Orthorhombic CsKS2 from first principles

CsKS2 was modelled from CsRbS2 (Imm2) by replacing Rb by K.

How was it computed?
HSE06: hybrid DFT (VASP), gave the structure
r2SCAN: meta-GGA DFT (VASP), relaxed for itself
SevenNet-0: machine-learned potential, relaxed for itself
TPSS: meta-GGA DFT (Quantum ESPRESSO), at the HSE06 geometry

Computing times, on virtual CPUs of a shared Intel Xeon server
Method | k-points | One run
HSE06 (VASP) | 4×4×4 | not given
r2SCAN (VASP) | 7×7×7 | not given
TPSS (Quantum ESPRESSO) | 7×7×7 | 10 min on 2 CPUs
M05-2X (VASP) | 4×4×4 | not given
SevenNet-0 | n/a | under 1 s on 1 CPU
One run is the wall time to compute the 4-atom cell from scratch, at fixed geometry with those k-points, plus any analysis of its bands, orbitals and charges, which differs between methods. Semilocal runs correct the energies, forces and stresses of HSE06 (VASP) for a coarse k-mesh, and a single run's time leaves them out.

The formation energy's elemental references include the S8 molecule. The HSE06 k-mesh is coarse, which can put its gap about 0.05 eV off.

Where are the atoms?
data_CsKS2
_symmetry_space_group_name_H-M 'Imm2'
_symmetry_Int_Tables_number 44
_cell_length_a 4.99
_cell_length_b 7.192
_cell_length_c 8.747
_cell_angle_alpha 90
_cell_angle_beta 90
_cell_angle_gamma 90
loop_
_atom_site_label
_atom_site_fract_x
_atom_site_fract_y
_atom_site_fract_z
S1 0 0.3538 0.2648
K1 0 0 0.5577
Cs1 0 0 0.0073

What is known of its stability?
At 0 K, PBEsol in the program Quantum ESPRESSO finds no imaginary vibration at the zone centre.

What does the calculation predict?
Property | Method and value
Band gap (eV) | HSE06 gives 2.82, r2SCAN gives 2.10, TPSS gives 2.16
Formation energy (eV/atom) | HSE06 gives −0.991, r2SCAN gives −1.092, SevenNet-0 gives −0.930
Volume per atom (Å³) | HSE06 gives 39.24, r2SCAN gives 38.90, SevenNet-0 gives 40.48
Bulk modulus (GPa) | SevenNet-0 gives 14
Harmonic-mean electron mass (m_e) | r2SCAN gives 0.723
Shear modulus (GPa) | SevenNet-0 gives 5
Debye temperature from elasticity (K) | SevenNet-0 gives 143

In HSE06 the gap is indirect; the valence edge is mainly S p. M05-2X typically makes a semiconductor's gap 2.1 eV too wide. The hybrid M05-2X in the program VASP disagrees on the band gap, giving 4.88 eV.